Relaxed structures: RuRhAl12

One point defect at a time was put into RuRhAl12: Rh-on-Ru antisite; Rh vacancy. The perfect cell has 56 atoms. Its lattice was held, and the atoms relaxed.

A neutral Rh-on-Ru antisite in RuRhAl12 (Amm2), 56-atom cell, relaxed in r2SCAN:
{"group": "Fmm2", "cell": {"a": 14.87, "b": 17.867, "c": 13.07}, "sites": [["Al", "8c", 0, 0.0757, 0.6791], ["Al", "8c", 0, 0.0764, 0.1766], ["Al", "8c", 0, 0.1717, 0.3226], ["Al", "8c", 0, 0.1756, 0.8203], ["Al", "8d", 0.0891, 0, 0.348], ["Al", "8d", 0.0897, 0, 0.8489], ["Al", "8d", 0.1598, 0, 0.0988], ["Al", "8d", 0.162, 0, 0.5986], ["Al", "16e", 0.0897, 0.2486, 0.1519], ["Al", "16e", 0.0913, 0.1246, 0.9986], ["Al", "16e", 0.0917, 0.1253, 0.5024], ["Al", "16e", 0.1585, 0.1249, 0.75], ["Al", "16e", 0.1591, 0.1244, 0.2498], ["Al", "16e", 0.1603, 0.2492, 0.4015], ["Al", "16e", 0.2491, 0.0757, 0.4281], ["Al", "16e", 0.2494, 0.1743, 0.0706], ["Rh", "4a", 0, 0, 0.517], ["Rh", "8b", 0.25, 0.25, 0.2335], ["Rh", "8c", 0, 0.2495, 0.4837], ["Ru", "4a", 0, 0, 0.0166], ["Ru", "8d", 0.2497, 0, 0.2672]]}

A neutral Rh-on-Ru antisite in RuRhAl12 (Amm2), 56-atom cell, relaxed in PBEsol:
{"group": "Fmm2", "cell": {"a": 14.854, "b": 17.898, "c": 13.099}, "sites": [["Al", "8c", 0, 0.0758, 0.6789], ["Al", "8c", 0, 0.0765, 0.1763], ["Al", "8c", 0, 0.1716, 0.3229], ["Al", "8c", 0, 0.1755, 0.8205], ["Al", "8d", 0.089, 0, 0.3481], ["Al", "8d", 0.0897, 0, 0.849], ["Al", "8d", 0.1599, 0, 0.099], ["Al", "8d", 0.162, 0, 0.5988], ["Al", "16e", 0.0896, 0.2486, 0.1519], ["Al", "16e", 0.0912, 0.1247, 0.9985], ["Al", "16e", 0.0916, 0.1253, 0.5025], ["Al", "16e", 0.1586, 0.1249, 0.75], ["Al", "16e", 0.1591, 0.1244, 0.2497], ["Al", "16e", 0.1604, 0.2491, 0.4013], ["Al", "16e", 0.2491, 0.0758, 0.4279], ["Al", "16e", 0.2493, 0.1742, 0.0708], ["Rh", "4a", 0, 0, 0.517], ["Rh", "8b", 0.25, 0.25, 0.2334], ["Rh", "8c", 0, 0.2495, 0.4837], ["Ru", "4a", 0, 0, 0.0166], ["Ru", "8d", 0.2496, 0, 0.2673]]}

A neutral Rh vacancy in RuRhAl12 (Amm2), 56-atom cell, relaxed in r2SCAN:
{"group": "Fmm2", "cell": {"a": 14.87, "b": 17.867, "c": 13.07}, "sites": [["Al", "8c", 0, 0.0735, 0.569], ["Al", "8c", 0, 0.0782, 0.0792], ["Al", "8c", 0, 0.156, 0.9162], ["Al", "8c", 0, 0.1865, 0.4371], ["Al", "8d", 0.0882, 0, 0.8889], ["Al", "8d", 0.0934, 0, 0.4007], ["Al", "8d", 0.1548, 0, 0.646], ["Al", "8d", 0.1613, 0, 0.1552], ["Al", "16e", 0.0901, 0.2451, 0.102], ["Al", "16e", 0.0905, 0.1227, 0.7386], ["Al", "16e", 0.0916, 0.127, 0.2615], ["Al", "16e", 0.1589, 0.1276, 0.4946], ["Al", "16e", 0.16, 0.123, 0.004], ["Al", "16e", 0.1607, 0.2398, 0.8504], ["Al", "16e", 0.244, 0.075, 0.8194], ["Al", "16e", 0.2481, 0.1751, 0.1794], ["Rh", "4a", 0, 0, 0.2378], ["Rh", "8d", 0.2475, 0, 0.9837], ["Ru", "8b", 0.25, 0.25, 0.0184], ["Ru", "8c", 0, 0.2466, 0.7702]]}

A neutral Rh vacancy in RuRhAl12 (Amm2), 56-atom cell, relaxed in PBEsol:
{"group": "Fmm2", "cell": {"a": 14.854, "b": 17.898, "c": 13.099}, "sites": [["Al", "8c", 0, 0.0737, 0.5691], ["Al", "8c", 0, 0.0782, 0.0797], ["Al", "8c", 0, 0.1557, 0.9161], ["Al", "8c", 0, 0.1867, 0.4372], ["Al", "8d", 0.0881, 0, 0.8878], ["Al", "8d", 0.093, 0, 0.4009], ["Al", "8d", 0.1548, 0, 0.645], ["Al", "8d", 0.1613, 0, 0.1549], ["Al", "16e", 0.09, 0.2456, 0.1025], ["Al", "16e", 0.0904, 0.1223, 0.7382], ["Al", "16e", 0.0914, 0.1272, 0.2621], ["Al", "16e", 0.1592, 0.1277, 0.4936], ["Al", "16e", 0.1599, 0.1229, 0.0044], ["Al", "16e", 0.1608, 0.2391, 0.8508], ["Al", "16e", 0.2442, 0.075, 0.8194], ["Al", "16e", 0.2481, 0.1751, 0.1793], ["Rh", "4a", 0, 0, 0.238], ["Rh", "8d", 0.2474, 0, 0.9832], ["Ru", "8b", 0.25, 0.25, 0.0187], ["Ru", "8c", 0, 0.2463, 0.7705]]}
